Relaxed structures: Ga3P2As

The P and As atoms of Ga3P2As were arranged in different patterns on the sites that they share. All patterns used one cell of 12 atoms with 6 of these sites, and the atoms and the lattice relaxed.

Ga3P2As (F222), relaxed in PBE (VASP):
{"group": "F222", "cell": {"a": 5.581, "b": 5.583, "c": 16.759}, "sites": [["As", "4c", 0.25, 0.25, 0.25], ["Ga", "4a", 0, 0, 0], ["Ga", "8g", 0, 0, 0.3375], ["P", "8h", 0.25, 0.25, 0.5813]]}

Ga3P2As (started in F222), relaxed in PBEsol (GPAW):
{"group": "I-4m2", "cell": {"a": 3.925, "c": 16.658}, "sites": [["As", "2d", 0, 0.5, 0.75], ["Ga", "2a", 0, 0, 0], ["Ga", "4e", 0, 0, 0.3371], ["P", "4f", 0, 0.5, 0.0815]]}

Ga3P2As (C2221), relaxed in PBE (VASP):
{"group": "C222_1", "cell": {"a": 5.585, "b": 16.741, "c": 5.583}, "sites": [["As", "4b", 0, 0.4152, 0.25], ["Ga", "4a", 0.2393, 0, 0], ["Ga", "8c", 0.245, 0.1687, 0.4909], ["P", "4b", 0, 0.0839, 0.25], ["P", "4b", 0, 0.2489, 0.75]]}

Ga3P2As (C222), relaxed in PBE (VASP):
{"group": "C222", "cell": {"a": 5.583, "b": 16.745, "c": 5.585}, "sites": [["As", "4g", 0, 0.1663, 0], ["Ga", "4k", 0.25, 0.25, 0.2627], ["Ga", "8l", 0.2449, 0.4187, 0.7472], ["P", "2b", 0, 0.5, 0], ["P", "2d", 0, 0, 0.5], ["P", "4h", 0, 0.3349, 0.5]]}

Ga3P2As (C222), relaxed in PBEsol (GPAW):
{"group": "C222", "cell": {"a": 5.551, "b": 16.649, "c": 5.553}, "sites": [["As", "4g", 0, 0.1664, 0], ["Ga", "4k", 0.25, 0.25, 0.2614], ["Ga", "8l", 0.2456, 0.4185, 0.7475], ["P", "2b", 0, 0.5, 0], ["P", "2d", 0, 0, 0.5], ["P", "4h", 0, 0.3348, 0.5]]}
